Relaxed structures: Mg3P2

One point defect at a time was put into Mg3P2: P vacancy (site 2 of 2); Mg interstitial. The perfect cell has 40 atoms. Its lattice was held, and the atoms relaxed.

A neutral P vacancy (site 2 of 2) in Mg3P2 (Ia-3), 40-atom cell, spin-polarized, relaxed in PBE (VASP):
{"group": "C2", "cell": {"a": 17.055, "b": 12.06, "c": 12.06, "beta": 135.0}, "sites": [["Mg", "4c", 0.0923, 0.3645, 0.2], ["Mg", "4c", 0.1022, 0.8712, 0.9887], ["Mg", "4c", 0.1036, 0.6307, 0.7171], ["Mg", "4c", 0.1039, 0.1295, 0.4927], ["Mg", "4c", 0.1258, 0.1417, 0.9793], ["Mg", "4c", 0.1294, 0.3638, 0.7772], ["Mg", "4c", 0.1297, 0.6352, 0.2772], ["Mg", "4c", 0.1314, 0.8633, 0.4854], ["Mg", "4c", 0.1361, 0.3982, 0.5148], ["Mg", "4c", 0.1363, 0.6033, 0.0165], ["Mg", "4c", 0.1373, 0.8972, 0.7571], ["Mg", "4c", 0.14, 0.0972, 0.2664], ["P", "2a", 0, 0.7263, 0], ["P", "2b", 0, 0.276, 0.5], ["P", "2b", 0, 0.7754, 0.5], ["P", "4c", 0.0005, 0.0012, 0.7496], ["P", "4c", 0.0008, 0.5, 0.7507], ["P", "4c", 0.2233, 0.25, 0.4715], ["P", "4c", 0.226, 0.7508, 0.976], ["P", "4c", 0.2469, 0.4974, 0.2716], ["P", "4c", 0.2474, 0.0027, 0.2231]]}

A neutral Mg interstitial in Mg3P2 (Ia-3), 40-atom cell, relaxed in PBE (VASP):
{"group": "R3", "cell": {"a": 17.055, "c": 10.444}, "sites": [["Mg", "3a", 0, 0, 0.2655], ["Mg", "9b", 0.0043, 0.4829, 0.7544], ["Mg", "9b", 0.0044, 0.734, 0.2583], ["Mg", "9b", 0.067, 0.3993, 0.4041], ["Mg", "9b", 0.0692, 0.1782, 0.4051], ["Mg", "9b", 0.0763, 0.9182, 0.8944], ["Mg", "9b", 0.1508, 0.81, 0.5768], ["Mg", "9b", 0.1605, 0.0936, 0.6061], ["Mg", "9b", 0.1684, 0.081, 0.1014], ["P", "3a", 0, 0, 0.0152], ["P", "9b", 0.011, 0.7661, 0.0156], ["P", "9b", 0.076, 0.1759, 0.6529], ["P", "9b", 0.0975, 0.4231, 0.6469], ["P", "9b", 0.166, 0.0979, 0.3468], ["P", "9b", 0.1682, 0.8299, 0.331]]}
